Relaxed structures: S

Hydrostatic pressure was applied to S. The atoms and the lattice relaxed at each pressure.

S (R-3), relaxed in LDA (GPAW):
{"group": "R-3", "cell": {"a": 10.197, "c": 3.994}, "sites": [["S", "18f", 0.0436, 0.8427, 0.1134]]}

S (R-3), at 0.5 GPa, relaxed in rev-vdW-DF2 (VASP):
{"group": "R-3", "cell": {"a": 10.544, "c": 4.09}, "sites": [["S", "18f", 0.0425, 0.8469, 0.111]]}

S (R-3), at 0.5 GPa, relaxed in LDA (SIESTA):
{"group": "R-3", "cell": {"a": 10.125, "c": 3.84}, "sites": [["S", "18f", 0.0422, 0.839, 0.122]]}

S (R-3), at 1 GPa, relaxed in rev-vdW-DF2 (VASP):
{"group": "R-3", "cell": {"a": 10.483, "c": 4.026}, "sites": [["S", "18f", 0.0426, 0.8461, 0.1129]]}

S (R-3), at 1 GPa, relaxed in LDA (SIESTA):
{"group": "R-3", "cell": {"a": 10.094, "c": 3.804}, "sites": [["S", "18f", 0.0421, 0.8385, 0.1234]]}

S (R-3), at 1.5 GPa, relaxed in LDA (GPAW):
{"group": "R-3", "cell": {"a": 10.088, "c": 3.843}, "sites": [["S", "18f", 0.0435, 0.841, 0.1187]]}
